Mg2BeZn2S5 (R3m)

This crystal was built from Mg2CdZn2S5 (R3m; itself made from ZnS by substitution) by replacing Cd by Be.

VASP relaxed the cell in PBEsol, with PBE PAW potentials (Be, Mg, S, Zn), a 450 eV cutoff, Gaussian smearing of 0.02 eV. That geometry also served for the hybrid HSEsol (our DFT code) and RPBE+SOC (our DFT code).

Computing times, on virtual CPUs of a shared Intel Xeon (Granite Rapids) server
Method | k-points | One run
PBEsol (VASP) | 7×7×7 | not given
RPBE+SOC (our DFT code) | 7×7×7 | 5.8 min on 1 CPU
r2SCAN (our DFT code) | 7×7×7 | 4.2 min on 2 CPUs
HSEsol (our DFT code) | 4×4×4 | 6.4 min on 1 CPU
One run is the wall time to compute the 10-atom cell from scratch, at fixed geometry with those k-points, plus any analysis of its bands, orbitals and charges, which differs between methods.

The formation energy's elemental references include the S8 molecule.

data_Mg2BeZn2S5
_symmetry_space_group_name_H-M 'R3m'
_symmetry_Int_Tables_number 160
_cell_length_a 3.786
_cell_length_b 3.786
_cell_length_c 47.002
_cell_angle_alpha 90
_cell_angle_beta 90
_cell_angle_gamma 120
loop_
_atom_site_label
_atom_site_fract_x
_atom_site_fract_y
_atom_site_fract_z
Mg1 0 0 0.1302
Mg2 0 0 0.5357
S1 0 0 0.6784
S2 0 0 0.0784
S3 0 0 0.484
S4 0 0 0.2227
S5 0 0 0.9551
Zn1 0 0 0.7278
Zn2 0 0 0.2717
Be1 0 0 0.9993

Mg has 4 S at 2.38 to 2.44 Å; Be has 4 S at 2.08 to 2.26 Å; Zn has 4 S at 2.31 to 2.33 Å.

At 0 K, the machine-learned potential PET-MAD-S 1.6+D3(BJ) finds no imaginary vibration in a supercell of 40 atoms.

Property | Method and value
Band gap (eV) | PBEsol gives 2.71, HSEsol gives 3.88, RPBE+SOC gives 3.00
Formation energy (eV/atom) | PBEsol gives −1.056
Volume per atom (Å³) | PBEsol gives 19.45
Harmonic-mean electron mass (m_e) | PBEsol gives 0.222
Harmonic-mean hole mass (m_e) | PBEsol gives 0.58

In PBEsol the gap is direct; the valence edge is mainly S p; the conduction edge is mainly S s and Zn s.